Relaxed structures: Ti2N

Shear strain was applied to Ti2N between [11-20] and [1-100]. The strain is the decrease of the right angle between them, in hundredths of a radian. Only the atoms relaxed in the strained cells.

Ti2N (P-3m1), relaxed in WC (Quantum ESPRESSO):
{"group": "P-3m1", "cell": {"a": 2.975, "c": 4.749}, "sites": [["N", "1a", 0, 0, 0], ["Ti", "2d", "1/3", "2/3", 0.2451]]}

Ti2N (P-3m1), relaxed in MS-B86bl (VASP):
{"group": "P-3m1", "cell": {"a": 3.003, "c": 4.79}, "sites": [["N", "1a", 0, 0, 0], ["Ti", "2d", "1/3", "2/3", 0.2479]]}

Ti2N (P-3m1), relaxed in HSE03 (our DFT code):
{"group": "P-3m1", "cell": {"a": 2.979, "c": 4.754}, "sites": [["N", "1a", 0, 0, 0], ["Ti", "2d", "1/3", "2/3", 0.246]]}

Ti2N (P-3m1), +1.2% shear strain between [11-20] and [1-100], relaxed in r2SCAN (our DFT code):
{"group": "P-1", "cell": {"a": 2.976, "b": 2.992, "c": 4.779, "alpha": 90.0, "beta": 90.0, "gamma": 119.48}, "sites": [["N", "1a", 0, 0, 0], ["Ti", "2i", 0.3334, 0.6683, 0.7539]]}

Ti2N (P-3m1), +1.2% shear strain between [11-20] and [1-100], relaxed in PBEsol (our DFT code):
{"group": "P-1", "cell": {"a": 2.956, "b": 2.971, "c": 4.744, "alpha": 90.0, "beta": 90.0, "gamma": 119.48}, "sites": [["N", "1a", 0, 0, 0], ["Ti", "2i", 0.3334, 0.6681, 0.7554]]}

Ti2N (P-3m1), +1.2% shear strain between [11-20] and [1-100], relaxed in MS-B86bl (VASP):
{"group": "P-1", "cell": {"a": 2.987, "b": 3.003, "c": 4.791, "alpha": 90.0, "beta": 90.0, "gamma": 119.48}, "sites": [["N", "1a", 0, 0, 0], ["Ti", "2i", 0.3333, 0.6687, 0.752]]}

Ti2N (P-3m1), +1.2% shear strain between [11-20] and [1-100], relaxed in r2SCAN+rVV10 (our DFT code):
{"group": "P-1", "cell": {"a": 2.969, "b": 2.985, "c": 4.768, "alpha": 90.0, "beta": 90.0, "gamma": 119.48}, "sites": [["N", "1a", 0, 0, 0], ["Ti", "2i", 0.3334, 0.6684, 0.7532]]}

Ti2N (P-3m1), +1.2% shear strain between [11-20] and [1-100], relaxed in HSE03 (our DFT code):
{"group": "P-1", "cell": {"a": 2.964, "b": 2.979, "c": 4.754, "alpha": 90.0, "beta": 90.0, "gamma": 119.48}, "sites": [["N", "1a", 0, 0, 0], ["Ti", "2i", 0.3333, 0.6682, 0.754]]}

Ti2N (P-3m1), +1.2% shear strain between [11-20] and [1-100], relaxed in HSE06 (our DFT code):
{"group": "P-1", "cell": {"a": 2.962, "b": 2.977, "c": 4.749, "alpha": 90.0, "beta": 90.0, "gamma": 119.48}, "sites": [["N", "1a", 0, 0, 0], ["Ti", "2i", 0.3333, 0.6681, 0.7536]]}

Ti2N (P-3m1), +1.2% shear strain between [11-20] and [1-100], relaxed in LDA (CP2K):
{"group": "P-1", "cell": {"a": 2.928, "b": 2.943, "c": 4.703, "alpha": 90.0, "beta": 90.0, "gamma": 119.48}, "sites": [["N", "1a", 0, 0, 0], ["Ti", "2i", 0.3334, 0.6679, 0.754]]}

Ti2N (P-3m1), +2.4% shear strain between [11-20] and [1-100], relaxed in r2SCAN (our DFT code):
{"group": "P-1", "cell": {"a": 2.961, "b": 2.992, "c": 4.779, "alpha": 90.0, "beta": 90.0, "gamma": 118.97}, "sites": [["N", "1a", 0, 0, 0], ["Ti", "2i", 0.3334, 0.6698, 0.7538]]}

Ti2N (P-3m1), +2.4% shear strain between [11-20] and [1-100], relaxed in PBEsol (our DFT code):
{"group": "P-1", "cell": {"a": 2.94, "b": 2.971, "c": 4.744, "alpha": 90.0, "beta": 90.0, "gamma": 118.97}, "sites": [["N", "1a", 0, 0, 0], ["Ti", "2i", 0.3337, 0.6695, 0.7554]]}

Ti2N (P-3m1), +2.4% shear strain between [11-20] and [1-100], relaxed in MS-B86bl (VASP):
{"group": "P-1", "cell": {"a": 2.972, "b": 3.003, "c": 4.791, "alpha": 90.0, "beta": 90.0, "gamma": 118.97}, "sites": [["N", "1a", 0, 0, 0], ["Ti", "2i", 0.3331, 0.6702, 0.7518]]}

Ti2N (P-3m1), +2.4% shear strain between [11-20] and [1-100], relaxed in r2SCAN+rVV10 (our DFT code):
{"group": "P-1", "cell": {"a": 2.954, "b": 2.985, "c": 4.768, "alpha": 90.0, "beta": 90.0, "gamma": 118.97}, "sites": [["N", "1a", 0, 0, 0], ["Ti", "2i", 0.3334, 0.67, 0.7531]]}

Ti2N (P-3m1), +2.4% shear strain between [11-20] and [1-100], relaxed in HSE03 (our DFT code):
{"group": "P-1", "cell": {"a": 2.948, "b": 2.979, "c": 4.754, "alpha": 90.0, "beta": 90.0, "gamma": 118.97}, "sites": [["N", "1a", 0, 0, 0], ["Ti", "2i", 0.3333, 0.6699, 0.7539]]}

Ti2N (P-3m1), +2.4% shear strain between [11-20] and [1-100], relaxed in HSE06 (our DFT code):
{"group": "P-1", "cell": {"a": 2.946, "b": 2.978, "c": 4.749, "alpha": 90.0, "beta": 90.0, "gamma": 118.97}, "sites": [["N", "1a", 0, 0, 0], ["Ti", "2i", 0.3333, 0.6697, 0.7535]]}

Ti2N (P-3m1), +2.4% shear strain between [11-20] and [1-100], relaxed in LDA (CP2K):
{"group": "P-1", "cell": {"a": 2.913, "b": 2.944, "c": 4.703, "alpha": 90.0, "beta": 90.0, "gamma": 118.97}, "sites": [["N", "1a", 0, 0, 0], ["Ti", "2i", 0.3338, 0.6693, 0.754]]}

Ti2N (P-3m1), +3.6% shear strain between [11-20] and [1-100], relaxed in r2SCAN (our DFT code):
{"group": "P-1", "cell": {"a": 2.945, "b": 2.992, "c": 4.779, "alpha": 90.0, "beta": 90.0, "gamma": 118.44}, "sites": [["N", "1a", 0, 0, 0], ["Ti", "2i", 0.3336, 0.6714, 0.7537]]}

Ti2N (P-3m1), +3.6% shear strain between [11-20] and [1-100], relaxed in PBEsol (our DFT code):
{"group": "P-1", "cell": {"a": 2.925, "b": 2.972, "c": 4.744, "alpha": 90.0, "beta": 90.0, "gamma": 118.44}, "sites": [["N", "1a", 0, 0, 0], ["Ti", "2i", 0.3341, 0.6709, 0.7553]]}

Ti2N (P-3m1), +3.6% shear strain between [11-20] and [1-100], relaxed in WC (Quantum ESPRESSO):
{"group": "P-1", "cell": {"a": 2.929, "b": 2.976, "c": 4.749, "alpha": 90.0, "beta": 90.0, "gamma": 118.44}, "sites": [["N", "1a", 0, 0, 0], ["Ti", "2i", 0.3341, 0.6706, 0.7547]]}

Ti2N (P-3m1), +3.6% shear strain between [11-20] and [1-100], relaxed in MS-B86bl (VASP):
{"group": "P-1", "cell": {"a": 2.956, "b": 3.003, "c": 4.791, "alpha": 90.0, "beta": 90.0, "gamma": 118.44}, "sites": [["N", "1a", 0, 0, 0], ["Ti", "2i", 0.3333, 0.6701, 0.7517]]}

Ti2N (P-3m1), +3.6% shear strain between [11-20] and [1-100], relaxed in r2SCAN+rVV10 (our DFT code):
{"group": "P-1", "cell": {"a": 2.938, "b": 2.985, "c": 4.768, "alpha": 90.0, "beta": 90.0, "gamma": 118.44}, "sites": [["N", "1a", 0, 0, 0], ["Ti", "2i", 0.3336, 0.6716, 0.7529]]}

Ti2N (P-3m1), +3.6% shear strain between [11-20] and [1-100], relaxed in HSE03 (our DFT code):
{"group": "P-1", "cell": {"a": 2.933, "b": 2.979, "c": 4.754, "alpha": 90.0, "beta": 90.0, "gamma": 118.44}, "sites": [["N", "1a", 0, 0, 0], ["Ti", "2i", 0.3333, 0.6716, 0.7537]]}

Ti2N (P-3m1), +3.6% shear strain between [11-20] and [1-100], relaxed in HSE06 (our DFT code):
{"group": "P-1", "cell": {"a": 2.931, "b": 2.978, "c": 4.749, "alpha": 90.0, "beta": 90.0, "gamma": 118.44}, "sites": [["N", "1a", 0, 0, 0], ["Ti", "2i", 0.333, 0.6718, 0.7533]]}

Ti2N (P-3m1), +3.6% shear strain between [11-20] and [1-100], relaxed in LDA (CP2K):
{"group": "P-1", "cell": {"a": 2.898, "b": 2.944, "c": 4.703, "alpha": 90.0, "beta": 90.0, "gamma": 118.44}, "sites": [["N", "1a", 0, 0, 0], ["Ti", "2i", 0.3343, 0.6706, 0.7539]]}
